Relaxed structures: Hf2Ir2Co2InAl

In Hf2Ir2Co2InAl, one Co atom in 8 was replaced by Ni, Zn or Rh. All runs used one cell of 32 atoms, in which the atoms and the lattice relaxed.

Hf2Ir2Co2InAl (P-4m2), spin-polarized, relaxed in r2SCAN:
{"group": "P-4m2", "cell": {"a": 4.438, "c": 6.315}, "sites": [["Al", "1d", 0, 0, 0.5], ["Co", "2g", 0, 0.5, 0.2595], ["Hf", "1a", 0, 0, 0], ["Hf", "1c", 0.5, 0.5, 0.5], ["In", "1b", 0.5, 0.5, 0], ["Ir", "2g", 0, 0.5, 0.7376]]}

Ni substituting for Co in Hf2Ir2Co2InAl (P-4m2), 1 in 8, spin-polarized, relaxed in r2SCAN:
32
Lattice="0 8.8804 0 -8.8794 0 0 4.4397 4.4402 6.3216" pbc="T T T"
Co -4.44 2.22 1.638
Co -4.44 6.66 1.645
Co 0 6.66 1.634
Ni 0 2.22 1.658
Ir -6.663 4.438 1.659
Ir -2.217 4.438 1.659
Ir -6.663 8.883 1.659
Ir -2.217 8.883 1.659
Al -4.44 4.434 3.164
Al 0 4.455 3.171
Hf -2.214 6.66 3.162
Hf 2.214 6.66 3.162
Al -4.44 8.887 3.164
Al 0 8.866 3.171
Hf -6.649 11.101 3.165
Hf -2.231 11.101 3.165
Co -2.222 4.44 4.681
Co 2.222 4.44 4.681
Ir -4.44 6.66 4.658
Ir 0 6.66 4.665
Co -2.222 8.881 4.681
Co 2.222 8.881 4.681
Ir -4.44 11.101 4.666
Ir 0 11.101 4.651
Hf -4.44 4.434 6.314
Hf 0 4.443 6.317
In -2.217 6.66 6.318
In 2.217 6.66 6.318
Hf -4.44 8.886 6.314
Hf 0 8.878 6.317
In -2.22 11.101 6.319
In 2.22 11.101 6.319

Ni substituting for Co in Hf2Ir2Co2InAl (P-4m2), 1 in 8, spin-polarized, relaxed in PBEsol:
32
Lattice="0 8.8048 0 -8.8064 0 0 4.4032 4.4024 6.2773" pbc="T T T"
In -6.612 2.201 0.001
In -2.195 2.201 0.001
Hf -4.403 4.406 0.003
In -6.604 6.604 0
In -2.202 6.604 0
Hf -4.403 8.801 0.003
Co -4.403 2.201 1.633
Ir -6.601 4.403 1.646
Ir -2.205 4.403 1.646
Co -4.403 6.604 1.617
Co 0 6.604 1.63
Ir -6.601 8.804 1.646
Ir -2.205 8.804 1.646
Ni 0 2.201 1.67
Al -4.403 4.407 3.134
Al 0 4.405 3.14
Hf -6.601 6.604 3.132
Hf -2.205 6.604 3.132
Al -4.403 8.801 3.134
Al 0 8.802 3.14
Hf -2.204 11.006 3.141
Hf 2.204 11.006 3.141
Co -2.205 4.404 4.646
Co 2.205 4.404 4.646
Ir -4.403 6.604 4.616
Ir 0 6.604 4.628
Co -2.205 8.803 4.646
Co 2.205 8.803 4.646
Ir -4.403 11.006 4.632
Ir 0 11.006 4.636
Hf -4.403 4.406 6.276
Hf -4.403 8.802 6.276

Zn substituting for Co in Hf2Ir2Co2InAl (P-4m2), 1 in 8, spin-polarized, relaxed in r2SCAN:
32
Lattice="0 8.8877 0 -8.9049 0 0 4.4524 4.4438 6.337" pbc="T T T"
Hf -4.452 4.45 0.003
In -6.662 6.666 0.006
In -2.243 6.666 0.006
Hf -4.452 8.881 0.003
Co -4.452 2.222 1.637
Co -4.452 6.666 1.639
Co 0 6.666 1.639
Zn 0 2.222 1.717
Ir -6.683 4.437 1.663
Ir -2.222 4.437 1.663
Ir -6.683 8.895 1.663
Ir -2.222 8.895 1.663
Al -4.452 4.461 3.156
Al 0 4.488 3.193
Hf -6.673 6.666 3.159
Hf -2.232 6.666 3.159
Al 0 8.844 3.193
Al -4.452 8.871 3.156
Hf -6.633 11.11 3.192
Hf -2.272 11.11 3.192
Ir 0 11.11 4.646
Co -2.225 4.447 4.691
Co 2.225 4.447 4.691
Ir -4.452 6.666 4.659
Ir 0 6.666 4.669
Co -2.225 8.885 4.691
Co 2.225 8.885 4.691
Ir -4.452 11.11 4.691
In -2.215 6.666 6.318
In 2.215 6.666 6.318
Hf -4.452 8.905 6.315
Hf -4.452 13.314 6.315

Zn substituting for Co in Hf2Ir2Co2InAl (P-4m2), 1 in 8, spin-polarized, relaxed in PBEsol (doubtful):
32
Lattice="0 8.8249 0 -8.8408 0 0 4.4204 4.4124 6.2903" pbc="T T T"
Hf -4.42 4.419 0.003
In -6.613 6.619 0.007
In -2.228 6.619 0.007
Hf -4.42 8.818 0.003
Co -4.42 2.206 1.629
Co -4.42 6.619 1.627
Co 0 6.619 1.628
Zn 0 2.206 1.694
Ir -6.635 4.405 1.651
Ir -2.206 4.405 1.651
Ir -6.635 8.832 1.651
Ir -2.206 8.832 1.651
Al -4.42 4.428 3.133
Hf -6.625 6.619 3.136
Hf -2.216 6.619 3.136
Al -4.42 8.809 3.133
Al 0 4.46 3.171
Al 0 8.778 3.171
Hf -6.582 11.031 3.171
Hf -2.259 11.031 3.171
Ir -4.42 6.619 4.628
Ir 0 6.619 4.635
Ir 0 11.031 4.613
Co -2.21 4.414 4.655
Co 2.21 4.414 4.655
Co -2.21 8.823 4.655
Co 2.21 8.823 4.655
Ir -4.42 11.031 4.659
In -2.194 6.619 6.269
In 2.194 6.619 6.269
Hf -4.42 8.848 6.266
Hf -4.42 13.214 6.266

Rh substituting for Co in Hf2Ir2Co2InAl (P-4m2), 1 in 8, spin-polarized, relaxed in r2SCAN:
32
Lattice="0 8.8864 0 -8.899 0 0 4.4495 4.4432 6.3275" pbc="T T T"
Hf -4.45 4.446 0
In -6.67 6.665 0.003
In -2.229 6.665 0.003
Hf -4.45 8.884 0
Co -4.45 2.222 1.646
Rh 0 2.222 1.633
Co -4.45 6.665 1.648
Co 0 6.665 1.638
Ir -6.674 4.439 1.66
Ir -2.226 4.439 1.66
Ir -6.674 8.89 1.66
Ir -2.226 8.89 1.66
Al -4.45 4.446 3.161
Al 0 4.466 3.18
Hf -6.671 6.665 3.161
Hf -2.228 6.665 3.161
Al -4.45 8.884 3.161
Al 0 8.864 3.18
Hf -6.653 11.108 3.179
Hf -2.247 11.108 3.179
Co -2.227 4.442 4.686
Co 2.227 4.442 4.686
Ir -4.45 6.665 4.677
Ir 0 6.665 4.655
Co -2.227 8.888 4.686
Co 2.227 8.888 4.686
Ir -4.45 11.108 4.676
Ir 0 11.108 4.669
In -2.195 6.665 6.308
In 2.195 6.665 6.308
Hf -4.45 8.901 6.315
Hf -4.45 13.315 6.315

Rh substituting for Co in Hf2Ir2Co2InAl (P-4m2), 1 in 8, spin-polarized, relaxed in PBEsol:
32
Lattice="0 8.8184 0 -8.833 0 0 4.4165 4.4092 6.2853" pbc="T T T"
Hf -4.417 4.413 0.001
In -6.617 6.614 0.006
In -2.216 6.614 0.006
Hf -4.417 8.815 0.001
Co -4.417 2.205 1.64
Rh 0 2.205 1.622
Ir -6.624 4.404 1.649
Ir -2.209 4.404 1.649
Co -4.417 6.614 1.639
Co 0 6.614 1.629
Ir -6.624 8.823 1.649
Ir -2.209 8.823 1.649
Al -4.417 4.416 3.138
Hf -6.619 6.614 3.138
Hf -2.214 6.614 3.138
Al -4.417 8.812 3.138
Al 0 4.432 3.159
Al 0 8.795 3.159
Hf -6.6 11.023 3.162
Hf -2.233 11.023 3.162
Ir -4.417 6.614 4.647
Ir 0 6.614 4.621
Ir -4.417 11.023 4.647
Ir 0 11.023 4.638
Co -2.21 4.407 4.653
Co 2.21 4.407 4.653
Co -2.21 8.82 4.653
Co 2.21 8.82 4.653
In -2.176 6.614 6.264
In 2.176 6.614 6.264
Hf -4.417 8.838 6.27
Hf -4.417 13.208 6.27
